CsMg2Hg2As3 (Pmmm)

This crystal was derived from CsMg2Cd2As3 (P-4m2) by relaxing it anew from a structure of space group Pmmm, then replacing Cd by Hg.

VASP relaxed the cell in r2SCAN, with PBE PAW potentials (Mg, As, Cs_sv, Hg), a 450 eV cutoff, Gaussian smearing of 0.1 eV. That geometry also served for the hybrid HSE06 (VASP). A copy was also relaxed with PBEsol (VASP) and the machine-learned potential PET-MAD-S 1.6.

Computing times, on virtual CPUs of a shared Intel Xeon server
Method | k-points | One run
r2SCAN (VASP) | 9×9×4 | 3 min on 8 CPUs
PBEsol (VASP) | 9×9×4 | 5.4 min on 1 CPU
HSE06 (VASP) | 8×8×4 | 31 min on 16 CPUs
PET-MAD-S 1.6 | n/a | under 1 s on 1 CPU
One run is the wall time to compute the 8-atom cell from scratch, at fixed geometry with those k-points, plus any analysis of its bands, orbitals and charges, which differs between methods. HSE06 (VASP) takes its exact exchange from every second k-point along each axis.

Spin-orbit coupling is left out of the properties listed below, though the crystal holds Hg.

Orthorhombic, Pmmm (No. 47), with a = 4.463 Å, b = 4.485 Å, c = 10.962 Å
Mg 2s (1/2, 0, 0.3437)
As 1c (0, 0, 1/2), 2t (1/2, 1/2, 0.2048)
Hg 2r (0, 1/2, 0.3341)
Cs 1a (0, 0, 0)

At 0 K, PET-MAD-S 1.6 finds it unstable, with imaginary vibration at the zone centre (down to 30i cm⁻¹).

Property | Method and value
Band gap (eV) | r2SCAN gives 0.33, HSE06 gives 0.65, PBEsol gives 0.00
Formation energy (eV/atom) | r2SCAN gives −0.469, PBEsol gives −0.379, PET-MAD-S 1.6 gives −0.469
Volume per atom (Å³) | r2SCAN gives 27.42, PBEsol gives 26.49, PET-MAD-S 1.6 gives 27.37
Bulk modulus (GPa) | PET-MAD-S 1.6 gives 30
Harmonic-mean electron mass (m_e) | r2SCAN gives 0.069

In r2SCAN the gap is direct; the valence edge is mainly As p; the conduction edge is mainly Hg s and As p.